Relaxed structures: LiCa2Mg

In LiCa2Mg, one Li atom in 8 was replaced by Cu or Ag. All runs used one cell of 32 atoms, in which the atoms and the lattice relaxed.

Cu substituting for Li in LiCa2Mg (Fm-3m), 1 in 8, relaxed in PBE (VASP):
{"group": "Fm-3m", "cell": {"a": 15.806}, "sites": [["Ca", "32f", 0.1194, 0.1194, 0.3806], ["Ca", "32f", 0.126, 0.126, 0.126], ["Cu", "4b", 0, 0, 0.5], ["Li", "4a", 0, 0, 0], ["Li", "24d", 0, 0.25, 0.25], ["Mg", "8c", 0.25, 0.25, 0.25], ["Mg", "24e", 0, 0, 0.2457]]}

Ag substituting for Li in LiCa2Mg (Fm-3m), 1 in 8, relaxed in PBE (VASP):
{"group": "Fm-3m", "cell": {"a": 15.837}, "sites": [["Ag", "4b", 0, 0, 0.5], ["Ca", "32f", 0.1212, 0.1212, 0.3788], ["Ca", "32f", 0.1257, 0.1257, 0.1257], ["Li", "4a", 0, 0, 0], ["Li", "24d", 0, 0.25, 0.25], ["Mg", "8c", 0.25, 0.25, 0.25], ["Mg", "24e", 0, 0, 0.2464]]}
